MnSiO4 (P213)

The starting structure is that of SiO2 (P213), with the Si on one of its sites replaced by Mn.

Method
VASP relaxed the atoms and the lattice in PBE+U, with PBE PAW potentials (O, Si, Mn_pv), a 520 eV cutoff, Gaussian smearing of 0.05 eV, U = 3.9 eV on Mn d and 3×3×3 k-points along the computed cell's own vectors. r2SCAN was run once at that geometry, with no U, from the same starting spins. The spins are collinear and spin–orbit coupling is left out, so no moment has an orbital part. An atom's moment is the part within a sphere round it, so the atoms' moments needn't add up to the cell's. In a test, such moments on V to Ni lay typically 0.2 to 0.4 μB from measured ordered moments. In a test, a search of spin orders like the one below ended with antiparallel spins for three in four known antiferromagnets, and with parallel ones for seven in eight ferromagnets.

Computing times, on virtual CPUs of a shared server
Method | k-points | Work | Runs | Total CPU time
PBE+U (VASP) | 3×3×3 | 1 cell of 24 atoms, relaxed | 8 | 5.1 h
r2SCAN (VASP) | 3×3×3 | 1 cell of 24 atoms, fixed geometry | 1 | 27 min
A total includes any relaxation, mostly from another method's geometry, and further runs for band edges, spin states, other properties or references, whose cells and meshes can differ.

A machine-learned potential finds that the relaxed structure, once disturbed, distorts and gains about 32 meV per atom or more. In a metal, r2SCAN tends to overstate moments. The PBE+U formation energy is against the pure elements, each relaxed by the same method but with no U on Mn. It includes the fitted corrections of Wang et al. (2021) that the Materials Project uses: −0.687 eV for each O and −1.668 eV for each Mn. In a test on known compounds, such values lay typically 0.05 eV per atom from measured enthalpies, and over 0.18 in one case of ten. It doesn't show whether the crystal is stable against other compounds.

Structure
The crystal is cubic, P213 (No. 198), with a = 7.526 Å. These and the sites are of the conventional cell, and the computed one has 24 atoms.

Element | Site | Position | Spin moment in PBE+U (μB) | Spin moment in r2SCAN (μB)
O | 12b | 0.1562, 0.4761, 0.3640 | −0.11 | −0.04
O | 4a | 0.1493, 0.1493, 0.1493 | −0.12 | −0.04
Si | 4a | 0.0239, 0.0239, 0.0239 | 0.03 | 0.04
Mn | 4a | 0.2851, 0.2851, 0.2851 | 3.36 | 2.98

Results
Property | Method and value
Net spin moment of the 24-atom cell | PBE+U gives 12.00 μB, r2SCAN gives 12.00 μB
Formation energy | PBE+U gives −2.205 eV/atom
Volume | PBE+U gives 17.76 Å³ per atom

In PBE+U the state given has parallel spins, and no gap or one of under 0.1 eV. Its spins started with sizes of 5 μB on Mn. The crystal was first relaxed from a start with parallel spins, and two other patterns of signs were then tried at that geometry. The first state is the one given. The nearest other had antiparallel spins that cancel, and lay 56 meV per atom of Mn above it. An order that wasn't tried may lie lower. The relaxation kept the symmetry of the atoms and their starting spins. Any distortions of under 0.02 Å were then averaged out.